Computed properties of Ba2HgSb2 (Cmc21)

The starting structure is a calculated one, made by putting other elements into a structure from the Materials Project or the Crystallography Open Database and relaxing it with the learned potential PET-OMat.

Method
Our DFT code relaxed the cell in HSE06, with our DFT code's soft PAW datasets, plane waves to 420 eV, Gaussian smearing of 0.02 eV. That geometry also served for r2SCAN+SOC (our DFT code). A copy was also relaxed with r2SCAN (our DFT code).

Computing times, on virtual CPUs of a shared AMD EPYC server
Method | k-points | One run
HSE06 (our DFT code) | 5×3×5 | 57 s on 6 CPUs
HSE06 (VASP) | 3×2×3 | not given
r2SCAN (our DFT code) | 5×3×5 | 1.8 min on 1 CPU
r2SCAN+SOC (our DFT code) | 5×3×5 | 2 min on 2 CPUs
HSEsol (our DFT code) | 3×2×3 | 82 s on 2 CPUs
One run is the wall time to compute the 10-atom cell from scratch, at fixed geometry with those k-points, plus any analysis of its bands, orbitals and charges, which differs between methods. Semilocal runs correct the energies, forces and stresses of HSE06 (VASP) and HSEsol (our DFT code) for a coarse k-mesh, and a single run's time leaves them out.

Structure
The crystal is orthorhombic (Cmc21). Its primitive cell in JSON:
{"lattice_angstrom": [[4.9025, 0.0, 0.0], [0.0, 0.0, 8.4853], [2.4512, -9.1619, 0.0]], "species": ["Sb", "Sb", "Sb", "Sb", "Ba", "Ba", "Ba", "Ba", "Hg", "Hg"], "fractional": [[0.1684, 0.2325, 0.6633], [0.8316, 0.7325, 0.3367], [0.4347, 0.2934, 0.1307], [0.5653, 0.7934, 0.8693], [0.0303, 0.5007, 0.9395], [0.9697, 0.0007, 0.0605], [0.2066, 0.8357, 0.5867], [0.7934, 0.3357, 0.4133], [0.4099, 0.6559, 0.1802], [0.5901, 0.1559, 0.8198]]}

Properties
Method | Band gap (eV) | Formation energy (eV/atom) | Volume per atom (Å³) | Harmonic-mean electron mass (m_e)
HSE06 | 0.52 | −0.989 | 38.11 | n/a
r2SCAN | 0.30 | −1.021 | 38.34 | 0.111
r2SCAN+SOC | 0.19 | n/a | n/a | n/a

In HSE06 the gap is direct; the valence edge is mainly Sb p; the conduction edge is mainly Sb p, Hg s and Sb s.

Stability
At 0 K, PBEsol in our DFT code finds no imaginary vibration at the zone centre.